Relaxed structures: Sb3AsSe3

One point defect at a time was put into Sb3AsSe3: As vacancy; Sb-on-Se antisite; Se-on-Sb antisite. The perfect cell has 28 atoms. Its lattice was held, and the atoms relaxed.

A neutral As vacancy in Sb3AsSe3 (R3m), 28-atom cell, relaxed in PBEsol (VASP):
27
Lattice="-10.4024 0 0 -5.2012 9.0088 0 0 6.0058 -8.7034" pbc="T T T"
As -5.229 8.9 -8.061
Sb -1.406 6.683 -7.827
Sb -8.933 6.365 -7.718
Sb -5.471 12.983 -7.699
Se -7.263 9.827 -7.221
Se -3.391 10.215 -7.224
Se -4.999 6.82 -6.938
As -10.285 12.19 -5.571
Sb -6.668 9.861 -4.657
Se -6.824 4.592 -4.647
Sb -14.161 10.08 -4.641
Se -10.718 10.055 -4.614
Se -3.038 3.916 -4.499
Sb -5.031 7.449 -4.407
As -10.011 5.851 -4.34
Se -12.062 6.995 -3.89
Se -8.498 7.229 -3.064
Se -10.112 3.834 -2.985
Sb -5.585 1.742 -2.051
Sb -7.059 4.348 -2.045
Sb -3.086 3.347 -1.93
Se -6.988 9.962 -1.722
Se -13.692 9.666 -1.591
Se -5.031 6.084 -1.441
Sb -12.368 7.122 -1.303
Sb -9.529 7.38 -0.704
Sb -10.677 4.658 -0.593

A neutral Sb-on-Se antisite in Sb3AsSe3 (R3m), 28-atom cell, relaxed in PBEsol (VASP):
28
Lattice="-10.4024 0 0 -5.2012 9.0088 0 0 6.0058 -8.7034" pbc="T T T"
As -5.062 9.038 -8.448
Se -5.153 6.848 -7.473
Se -6.988 10.141 -7.53
Se -3.23 10.086 -7.313
Sb -1.456 6.837 -7.003
Sb -8.959 6.854 -7.012
Sb -5.196 13.343 -6.977
As -10.657 11.904 -6.187
Se -3.484 3.992 -5.346
Se -10.546 9.733 -5.148
Se -7.261 3.985 -5.015
Sb -6.681 9.882 -4.979
Sb -5.306 7.315 -4.928
Sb -3.778 9.798 -4.797
As -10.422 6.245 -4.052
Se -10.34 4.008 -3.176
Se -12.392 7.105 -2.984
Sb -3.706 3.734 -2.78
Sb -8.433 7.598 -2.803
Sb -10.323 10.194 -2.614
Sb -6.604 3.91 -2.53
As -5.149 8.979 -1.877
Se -8.485 1.068 -0.851
Se -1.835 1.073 -0.876
Se -5.179 6.817 -0.82
Sb -10.434 4.295 -0.596
Sb -11.958 6.755 -0.442
Sb -9.06 6.807 -0.204

A neutral Se-on-Sb antisite in Sb3AsSe3 (R3m), 28-atom cell, relaxed in PBEsol (VASP):
28
Lattice="-10.4024 0 0 -5.2012 9.0088 0 0 6.0058 -8.7034" pbc="T T T"
As -5.239 9.031 -8.367
Se -5.208 6.774 -7.468
Se -3.27 10.132 -7.468
Se -7.105 10.108 -7.242
Sb -1.465 6.852 -7.074
Sb -8.968 6.853 -7.016
Sb -5.218 13.348 -7.016
As -10.631 12.144 -6.203
Se -3.498 4.249 -5.243
Se -10.63 9.914 -5.243
Se -7.253 4.188 -5.074
Se -6.296 9.641 -4.969
Sb -5.027 7.216 -4.913
Sb -13.964 9.754 -4.913
As -10.352 5.977 -4.045
Se -12.267 7.082 -3.074
Se -10.383 3.809 -3.011
Se -8.49 7.087 -3.011
Sb -3.788 3.863 -2.676
Sb -10.44 10.358 -2.676
Sb -6.692 3.864 -2.544
As -5.159 8.984 -1.872
Se -1.878 1.084 -0.91
Se -8.475 1.089 -0.844
Se -5.181 6.795 -0.844
Sb -10.396 4.311 -0.472
Sb -11.844 6.838 -0.511
Sb -8.932 6.847 -0.472
